Relaxed structures: Ag4SnSe5

The outermost plane of Sn on both faces of a (001) film of Ag4SnSe5 was replaced by Ti, Zr or Pb. The film has 30 atoms in its cell. They relaxed, at the in-plane lattice that an earlier step gave it.

A (001) film of Ag4SnSe5, about 8 Å thick, relaxed in PBEsol:
30
Lattice="8.6973 0 0 0 8.6973 0 0 0 18.4722" pbc="T T F"
Se 0 0 6.49
Ag 2.513 0.974 6.549
Se 5.043 1.74 6.528
Ag 7.723 2.513 6.549
Se 1.74 3.654 6.528
Sn 4.349 4.349 6.49
Se 6.957 5.043 6.528
Ag 0.974 6.184 6.549
Se 3.654 6.957 6.528
Ag 6.184 7.723 6.549
Sn 0 0 9.236
Se 2.592 0.7 9.236
Ag 5.282 1.792 9.236
Se 7.998 2.592 9.236
Ag 1.792 3.415 9.236
Se 4.349 4.349 9.236
Ag 6.905 5.282 9.236
Se 0.7 6.105 9.236
Ag 3.415 6.905 9.236
Se 6.105 7.998 9.236
Ag 2.513 0.974 11.923
Se 5.043 1.74 11.944
Ag 7.723 2.513 11.923
Se 1.74 3.654 11.944
Se 6.957 5.043 11.944
Ag 0.974 6.184 11.923
Se 3.654 6.957 11.944
Ag 6.184 7.723 11.923
Se 0 0 11.982
Sn 4.349 4.349 11.982

A (001) film of Ag4SnSe5, about 8 Å thick, with Ti for the outermost Sn, relaxed in PBEsol:
30
Lattice="8.6973 0 0 0 8.6973 0 0 0 18.4915" pbc="T T F"
Se 4.649 2.055 5.894
Se 2.055 4.048 5.894
Se 6.642 4.649 5.894
Se 4.048 6.642 5.894
Se 0 0 6.583
Ti 4.349 4.349 6.727
Ag 2.209 1.696 6.88
Ag 7.001 2.209 6.88
Ag 1.696 6.488 6.88
Ag 6.488 7.001 6.88
Sn 0 0 9.246
Se 2.659 0.65 9.246
Ag 5.219 1.812 9.246
Se 8.047 2.659 9.246
Ag 1.812 3.479 9.246
Se 4.349 4.349 9.246
Ag 6.885 5.219 9.246
Se 0.65 6.038 9.246
Ag 3.479 6.885 9.246
Se 6.038 8.047 9.246
Ag 2.209 1.696 11.611
Ag 7.001 2.209 11.611
Ag 1.696 6.488 11.611
Ag 6.488 7.001 11.611
Ti 4.349 4.349 11.765
Se 0 0 11.908
Se 4.649 2.055 12.597
Se 2.055 4.048 12.597
Se 6.642 4.649 12.597
Se 4.048 6.642 12.597

A (001) film of Ag4SnSe5, about 8 Å thick, with Zr for the outermost Sn, relaxed in PBEsol:
30
Lattice="8.6973 0 0 0 8.6973 0 0 0 18.4915" pbc="T T F"
Se 5.077 1.835 6.283
Se 1.835 3.621 6.283
Se 6.862 5.077 6.283
Se 3.621 6.862 6.283
Se 0 0 6.522
Ag 2.552 0.986 6.551
Ag 7.711 2.552 6.551
Ag 0.986 6.145 6.551
Ag 6.145 7.711 6.551
Zr 4.349 4.349 6.687
Sn 0 0 9.246
Se 2.625 0.718 9.246
Ag 5.297 1.812 9.246
Se 7.979 2.625 9.246
Ag 1.812 3.4 9.246
Se 4.349 4.349 9.246
Ag 6.885 5.297 9.246
Se 0.718 6.072 9.246
Ag 3.4 6.885 9.246
Se 6.072 7.979 9.246
Zr 4.349 4.349 11.805
Ag 2.552 0.986 11.941
Ag 7.711 2.552 11.941
Ag 0.986 6.145 11.941
Ag 6.145 7.711 11.941
Se 0 0 11.969
Se 5.077 1.835 12.208
Se 1.835 3.621 12.208
Se 6.862 5.077 12.208
Se 3.621 6.862 12.208

A (001) film of Ag4SnSe5, about 8 Å thick, with Pb for the outermost Sn, relaxed in PBEsol:
30
Lattice="8.6973 0 0 0 8.6973 0 0 0 18.4915" pbc="T T F"
Pb 4.349 4.349 6.343
Se 0 0 6.44
Ag 2.569 0.955 6.534
Ag 7.743 2.569 6.534
Ag 0.955 6.128 6.534
Ag 6.128 7.743 6.534
Se 5.301 1.558 6.614
Se 1.558 3.396 6.614
Se 7.139 5.301 6.614
Se 3.396 7.139 6.614
Sn 0 0 9.246
Se 2.607 0.791 9.246
Ag 5.264 1.741 9.246
Se 7.907 2.607 9.246
Ag 1.741 3.433 9.246
Se 4.349 4.349 9.246
Ag 6.956 5.264 9.246
Se 0.791 6.09 9.246
Ag 3.433 6.956 9.246
Se 6.09 7.907 9.246
Se 5.301 1.558 11.877
Se 1.558 3.396 11.877
Se 7.139 5.301 11.877
Se 3.396 7.139 11.877
Ag 2.569 0.955 11.957
Ag 7.743 2.569 11.957
Ag 0.955 6.128 11.957
Ag 6.128 7.743 11.957
Se 0 0 12.051
Pb 4.349 4.349 12.149
